Relaxed structures from a DFT study of a vacancy on O's site in HfO2 (P21/c); fourfold O site, neutral

They can include metastable forms, forms that only their symmetry keeps from distorting, and reference structures, such as a clean host or a free molecule. Many lattices were held, and may come from another functional.

A supercell with the defect (24 Hf and 47 O atoms), relaxed in r2SCAN:
71
Lattice="5.95 -5.1583 -5.2013 5.95 5.1583 -5.2013 9.3195 0 5.1823" pbc="T T T"
Hf 12.8 0.218 -8.878
O 11.254 1.384 -7.897
O 11.715 -1.325 -7.686
O 8.438 0.863 -6.979
O 13.528 0.85 -6.985
Hf 10.15 -0.215 -6.712
Hf 15.246 -0.213 -6.724
Hf 7.272 -2.801 -6.268
Hf 7.268 2.371 -6.277
O 8.986 -1.71 -6.001
O 14.085 -1.725 -6.016
O 8.987 3.442 -6.007
O 10.789 1.251 -5.311
O 15.877 1.25 -5.316
O 11.293 -1.245 -5.089
O 16.386 -1.248 -5.093
O 6.204 3.908 -5.081
O 6.196 -1.257 -5.026
O 8.019 -3.445 -4.389
O 8.005 1.735 -4.378
O 13.082 1.739 -4.384
Hf 9.731 -2.363 -4.116
Hf 14.817 -2.36 -4.12
Hf 9.73 2.796 -4.127
Hf 14.81 2.797 -4.128
Hf 6.846 0.222 -3.676
Hf 11.932 0.22 -3.683
Hf 17.016 0.221 -3.686
O 8.547 -0.868 -3.4
O 13.656 -0.844 -3.421
O 18.744 -0.846 -3.423
O 8.562 4.301 -3.413
O 10.365 -3.828 -2.71
O 5.285 1.319 -2.703
O 10.359 1.33 -2.713
O 15.451 1.335 -2.718
O 10.861 -1.327 -2.494
O 15.948 -1.324 -2.478
O 10.869 3.83 -2.507
O 12.665 -4.299 -1.793
O 2.489 0.875 -1.796
O 7.573 0.851 -1.779
O 12.664 0.861 -1.793
Hf 4.22 -0.226 -1.513
Hf 9.296 -0.216 -1.517
Hf 14.378 -0.212 -1.519
Hf 6.4 -2.791 -1.086
Hf 11.501 -2.792 -1.082
Hf 6.413 2.365 -1.077
Hf 11.5 2.368 -1.088
O 8.124 -1.724 -0.822
O 13.217 -1.715 -0.825
O 13.221 3.439 -0.82
O 15.027 -3.914 -0.118
O 4.851 1.259 -0.102
O 9.937 1.253 -0.112
O 15.027 1.252 -0.123
O 5.356 -1.241 0.071
O 10.429 -1.247 0.105
O 12.221 -3.429 0.811
O 7.149 1.731 0.816
O 12.243 1.724 0.799
Hf 13.95 -2.359 1.086
Hf 13.957 2.796 1.07
Hf 5.984 0.221 1.515
Hf 11.079 0.222 1.516
O 12.807 -0.85 1.781
O 7.702 -0.849 1.78
O 9.501 1.333 2.484
O 10.004 -1.324 2.702
Hf 8.436 -0.211 3.674

A supercell with the defect (48 Hf and 95 O atoms), relaxed in r2SCAN:
143
Lattice="-4.2297 10.3166 -5.1886 -4.2297 -10.3166 -5.1886 -6.8102 0 10.3962" pbc="T T T"
Hf -7.564 0.217 -8.859
O -8.642 -1.317 -7.668
O -6.838 -4.301 -6.972
O -6.836 0.848 -6.965
Hf -10.213 -0.215 -6.695
Hf -8.002 -2.79 -6.264
Hf -8.014 2.365 -6.269
O -6.278 -1.728 -6
O -6.288 3.43 -6.008
O -4.475 -9.075 -5.293
O -4.474 -3.91 -5.301
O -9.572 1.246 -5.292
O -4.479 1.249 -5.298
O -4.479 6.406 -5.297
O -9.071 -1.251 -5.073
O -7.263 -3.436 -4.377
O -7.28 1.736 -4.362
O -7.265 6.892 -4.364
Hf -5.555 -7.521 -4.091
Hf -10.636 -2.367 -4.099
Hf -5.544 -2.369 -4.108
Hf -5.554 2.792 -4.111
Hf -5.544 7.957 -4.107
Hf -8.423 -4.941 -3.662
Hf -3.337 -4.939 -3.673
Hf -8.431 0.213 -3.666
Hf -3.342 0.214 -3.671
Hf -8.429 5.376 -3.671
Hf -3.343 5.374 -3.674
O -6.694 -6.01 -3.4
O -11.801 -0.854 -3.398
O -6.709 -0.855 -3.407
O -6.708 4.312 -3.41
O -4.881 -8.933 -2.689
O -4.904 -3.85 -2.699
O -10.004 -3.831 -2.696
O -9.998 1.329 -2.696
O -4.909 1.328 -2.702
O -4.905 6.495 -2.699
O -9.501 -1.332 -2.476
O -4.413 -1.34 -2.483
O -9.496 3.827 -2.492
O -4.414 3.83 -2.484
O -7.697 -4.297 -1.787
O -2.612 -4.314 -1.773
O -7.7 0.848 -1.772
O -2.611 0.85 -1.774
O -12.788 0.856 -1.766
O -7.698 6.012 -1.776
Hf -5.964 -5.389 -1.509
Hf -11.066 -0.216 -1.504
Hf -5.976 -0.217 -1.511
Hf -5.976 4.945 -1.51
Hf -8.858 -2.8 -1.071
Hf -3.771 -2.799 -1.072
Hf -8.86 2.363 -1.073
Hf -3.772 2.366 -1.074
Hf -8.864 7.521 -1.07
O -7.148 -6.882 -0.802
O -12.23 -1.727 -0.802
O -7.14 -1.727 -0.805
O -2.049 -1.73 -0.814
O -7.14 3.433 -0.81
O -2.054 3.437 -0.817
O -7.139 8.591 -0.809
O -10.426 -3.911 -0.097
O -5.331 -3.906 -0.097
O -5.344 1.249 -0.105
O -10.426 1.251 -0.099
O -10.429 6.407 -0.097
O -5.335 6.409 -0.102
O -9.935 -6.41 0.131
O -4.83 -6.404 0.076
O -9.931 -1.249 0.121
O -4.84 -1.248 0.114
O -9.93 3.909 0.115
O -4.841 3.91 0.116
O -8.127 -8.592 0.827
O -13.217 -3.434 0.829
O -8.126 -3.438 0.824
O -13.207 1.716 0.829
O -8.128 1.727 0.822
O -3.055 1.734 0.825
O -8.128 6.884 0.822
Hf -6.408 -7.524 1.079
Hf -11.495 -2.366 1.092
Hf -6.406 -2.367 1.086
Hf -11.494 2.793 1.093
Hf -6.406 2.795 1.086
Hf -9.293 -4.944 1.533
Hf -9.29 0.214 1.527
Hf -4.206 0.217 1.521
Hf -9.292 5.373 1.527
O -7.574 -6.018 1.795
O -12.659 -0.856 1.797
O -7.57 -0.854 1.791
O -2.472 -0.836 1.781
O -12.674 4.292 1.807
O -7.572 4.303 1.791
O -10.856 -3.828 2.501
O -5.768 -3.83 2.496
O -10.856 1.329 2.5
O -5.77 1.33 2.496
O -10.861 6.486 2.5
O -10.367 -6.486 2.741
O -10.359 -1.33 2.718
O -5.27 -1.331 2.712
O -10.362 3.828 2.715
O -5.271 3.828 2.716
O -10.361 8.987 2.72
O -8.556 -4.304 3.424
O -8.558 0.852 3.423
O -3.47 0.854 3.418
O -8.56 6.01 3.421
Hf -11.936 -5.373 3.699
Hf -6.836 -5.375 3.682
Hf -11.927 -0.215 3.692
Hf -6.837 -0.215 3.685
Hf -11.928 4.938 3.694
Hf -6.839 4.943 3.686
Hf -9.723 -7.958 4.136
Hf -9.721 -2.792 4.124
Hf -9.722 2.363 4.126
Hf -4.636 2.364 4.122
Hf -9.723 7.521 4.127
O -8.007 -6.879 4.396
O -7.999 -1.727 4.389
O -8.002 3.431 4.391
O -6.199 1.249 5.095
O -10.79 -1.25 5.317
O -5.699 -1.249 5.31
O -10.795 3.907 5.313
O -10.788 9.064 5.319
O -10.798 -6.417 5.373
O -8.991 -3.423 6.024
O -8.991 1.727 6.022
Hf -7.265 -2.362 6.284
Hf -7.271 2.794 6.289
Hf -5.063 0.215 6.719
O -8.429 -0.849 6.986
O -8.43 4.309 6.986
O -6.628 1.331 7.693
Hf -7.698 -0.215 8.883

A supercell with the defect (24 Hf and 47 O atoms), relaxed in HSE06:
71
Lattice="5.9533 -5.1465 -5.1997 5.9533 5.1465 -5.1997 9.3196 0 5.1751" pbc="T T T"
Hf 12.805 0.214 -8.884
O 11.264 1.374 -7.906
O 11.709 -1.324 -7.692
O 8.448 0.871 -7.001
O 13.539 0.859 -7.008
Hf 10.15 -0.219 -6.721
Hf 15.246 -0.217 -6.735
Hf 7.275 -2.799 -6.274
Hf 7.271 2.362 -6.282
O 8.978 -1.696 -5.994
O 14.077 -1.71 -6.011
O 8.979 3.443 -6.001
O 10.798 1.246 -5.321
O 15.887 1.245 -5.328
O 16.38 -1.251 -5.103
O 11.286 -1.248 -5.096
O 6.196 3.893 -5.087
O 6.188 -1.258 -5.034
O 8.028 -3.455 -4.412
O 8.016 1.712 -4.403
O 13.093 1.717 -4.409
Hf 9.729 -2.362 -4.126
Hf 14.817 -2.358 -4.133
Hf 9.729 2.786 -4.138
Hf 14.81 2.787 -4.141
Hf 6.848 0.219 -3.684
Hf 11.934 0.215 -3.692
Hf 17.019 0.216 -3.697
O 8.537 -0.885 -3.395
O 13.647 -0.861 -3.417
O 18.737 -0.863 -3.422
O 8.553 4.273 -3.408
O 10.373 -3.824 -2.722
O 5.292 1.309 -2.714
O 10.367 1.322 -2.725
O 15.46 1.326 -2.732
O 10.853 -1.326 -2.503
O 15.942 -1.323 -2.49
O 10.861 3.82 -2.515
O 12.675 -4.279 -1.819
O 2.496 0.882 -1.817
O 7.583 0.862 -1.805
O 12.674 0.869 -1.819
Hf 4.215 -0.229 -1.522
Hf 9.293 -0.219 -1.53
Hf 14.377 -0.216 -1.533
Hf 6.401 -2.788 -1.094
Hf 11.502 -2.789 -1.093
Hf 6.413 2.356 -1.085
Hf 11.501 2.359 -1.098
O 8.113 -1.708 -0.817
O 13.207 -1.702 -0.823
O 13.212 3.441 -0.818
O 15.035 -3.907 -0.134
O 9.944 1.248 -0.126
O 15.035 1.248 -0.139
O 4.856 1.253 -0.114
O 5.345 -1.244 0.065
O 10.42 -1.25 0.094
O 12.23 -3.439 0.783
O 7.156 1.709 0.789
O 12.25 1.703 0.771
Hf 13.947 -2.358 1.069
Hf 13.955 2.786 1.054
Hf 5.983 0.217 1.506
Hf 11.079 0.217 1.503
O 7.69 -0.866 1.782
O 12.799 -0.864 1.78
O 9.506 1.324 2.468
O 9.994 -1.323 2.689
Hf 8.432 -0.215 3.658

A supercell with the defect (24 Hf and 47 O atoms), relaxed in PBEsol:
71
Lattice="5.9388 -5.1564 -5.1834 5.9388 5.1564 -5.1834 9.2859 0 5.1461" pbc="T T T"
Hf 12.764 0.219 -8.859
O 11.222 1.381 -7.872
O 11.693 -1.331 -7.681
O 13.483 0.825 -6.958
O 8.409 0.839 -6.947
Hf 10.132 -0.223 -6.702
Hf 15.212 -0.224 -6.72
Hf 7.249 -2.809 -6.254
Hf 7.246 2.361 -6.263
O 8.973 -1.732 -6.009
O 14.058 -1.749 -6.03
O 8.976 3.416 -6.017
O 10.756 1.244 -5.298
O 15.827 1.243 -5.309
O 11.269 -1.246 -5.095
O 16.347 -1.249 -5.107
O 6.195 3.906 -5.083
O 6.185 -1.258 -5.026
O 7.987 -3.428 -4.369
O 7.973 1.752 -4.356
O 13.036 1.756 -4.367
Hf 9.71 -2.361 -4.118
Hf 14.781 -2.357 -4.128
Hf 9.71 2.797 -4.13
Hf 14.775 2.798 -4.134
Hf 6.822 0.223 -3.674
Hf 11.893 0.221 -3.687
Hf 16.961 0.221 -3.696
O 18.7 -0.829 -3.456
O 8.531 -0.853 -3.42
O 13.627 -0.827 -3.446
O 8.547 4.314 -3.433
O 10.328 -3.828 -2.709
O 5.263 1.319 -2.697
O 10.322 1.329 -2.712
O 15.4 1.333 -2.722
O 10.835 -1.332 -2.512
O 15.907 -1.33 -2.503
O 10.843 3.822 -2.526
O 12.617 -4.322 -1.791
O 7.537 0.824 -1.77
O 12.617 0.836 -1.79
O 2.472 0.851 -1.782
Hf 4.21 -0.234 -1.521
Hf 9.273 -0.225 -1.53
Hf 14.34 -0.223 -1.536
Hf 6.378 -2.8 -1.094
Hf 11.459 -2.8 -1.099
Hf 6.386 2.355 -1.087
Hf 11.458 2.358 -1.104
O 8.109 -1.747 -0.853
O 13.184 -1.739 -0.864
O 13.189 3.414 -0.858
O 14.973 -3.918 -0.135
O 9.899 1.246 -0.122
O 14.974 1.245 -0.14
O 4.826 1.252 -0.107
O 5.344 -1.24 0.045
O 10.402 -1.248 0.074
O 12.17 -3.411 0.802
O 7.113 1.747 0.813
O 12.192 1.741 0.789
Hf 13.917 2.796 1.038
Hf 13.908 -2.359 1.054
Hf 5.956 0.223 1.493
Hf 11.037 0.223 1.487
O 7.684 -0.832 1.736
O 12.775 -0.833 1.728
O 9.461 1.332 2.461
O 9.974 -1.33 2.659
Hf 8.409 -0.22 3.637
